Relaxed structures: VNiGa2

Films of VNiGa2 with (110) faces were cut to different thicknesses. Each has the bulk's composition, and bare surfaces. The in-plane lattice was held at the bulk's, and all atoms relaxed.

VNiGa2 (P4/mmm), relaxed in PBEsol (GPAW):
{"group": "P4/mmm", "cell": {"a": 2.727, "c": 6.899}, "sites": [["Ga", "2h", 0.5, 0.5, 0.2713], ["Ni", "1b", 0, 0, 0.5], ["V", "1a", 0, 0, 0]]}

The (110) surface of VNiGa2 (P4/mmm), 3.8 Å film, relaxed in r2SCAN (VASP):
8
Lattice="6.9342 0 0 0 3.8487 0 0 0 14.9153" pbc="T T F"
Ga 1.974 0 6.406
Ga 4.96 0 6.406
Ni 3.467 1.924 6.506
V 0 1.924 6.691
V 0 0 8.224
Ni 3.467 0 8.409
Ga 1.974 1.924 8.509
Ga 4.96 1.924 8.509

The (110) surface of VNiGa2 (P4/mmm), 3.8 Å film, relaxed in PBEsol (GPAW):
8
Lattice="6.8992 0 0 0 3.8559 0 0 0 14.9153" pbc="T T F"
Ga 1.953 0 6.39
Ga 4.946 0 6.39
Ni 3.45 1.928 6.517
V 0 1.928 6.696
V 0 0 8.22
Ni 3.45 0 8.399
Ga 1.953 1.928 8.525
Ga 4.946 1.928 8.525

The (110) surface of VNiGa2 (P4/mmm), 5.7 Å film, spin-polarized, relaxed in r2SCAN (VASP) (doubtful):
12
Lattice="6.9342 0 0 0 3.8487 0 0 0 16.8306" pbc="T T F"
Ga 1.975 0 6.353
Ga 4.959 0 6.353
V 0 1.924 6.504
Ni 3.467 1.924 6.547
V 0 0 8.415
Ni 3.467 0 8.415
Ga 1.929 1.924 8.415
Ga 5.005 1.924 8.415
V 0 1.924 10.327
Ni 3.467 1.924 10.283
Ga 1.975 0 10.478
Ga 4.959 0 10.478

The (110) surface of VNiGa2 (P4/mmm), 5.7 Å film, spin-polarized, relaxed in PBEsol (GPAW) (doubtful):
12
Lattice="6.8992 0 0 0 3.8559 0 0 0 16.8306" pbc="T T F"
Ga 1.921 0 6.347
Ga 4.978 0 6.347
Ni 3.45 1.928 6.543
V 0 1.928 6.687
V 0 0 8.415
Ni 3.45 0 8.415
Ga 1.941 1.928 8.415
Ga 4.958 1.928 8.415
V 0 1.928 10.143
Ni 3.45 1.928 10.287
Ga 1.921 0 10.484
Ga 4.978 0 10.484

The (110) surface of VNiGa2 (P4/mmm), 7.7 Å film, relaxed in r2SCAN (VASP):
16
Lattice="6.9342 0 0 0 3.8487 0 0 0 18.7459" pbc="T T F"
Ga 1.949 0 6.34
Ga 4.985 0 6.34
V 0 1.924 6.648
Ni 3.467 1.924 6.574
V 0 0 8.341
Ni 3.467 0 8.432
Ga 1.906 1.924 8.409
Ga 5.029 1.924 8.409
Ga 1.906 0 10.337
Ga 5.029 0 10.337
Ni 3.467 1.924 10.314
V 0 1.924 10.405
V 0 0 12.098
Ni 3.467 0 12.172
Ga 1.949 1.924 12.406
Ga 4.985 1.924 12.406

The (110) surface of VNiGa2 (P4/mmm), 7.7 Å film, relaxed in PBEsol (GPAW):
16
Lattice="6.8992 0 0 0 3.8559 0 0 0 18.7459" pbc="T T F"
Ga 1.933 0 6.318
Ga 4.966 0 6.318
V 0 1.928 6.643
Ni 3.45 1.928 6.572
V 0 0 8.322
Ni 3.45 0 8.426
Ga 1.885 1.928 8.409
Ga 5.014 1.928 8.409
Ga 1.885 0 10.337
Ga 5.014 0 10.337
Ni 3.45 1.928 10.319
V 0 1.928 10.424
V 0 0 12.103
Ni 3.45 0 12.174
Ga 1.933 1.928 12.428
Ga 4.966 1.928 12.428
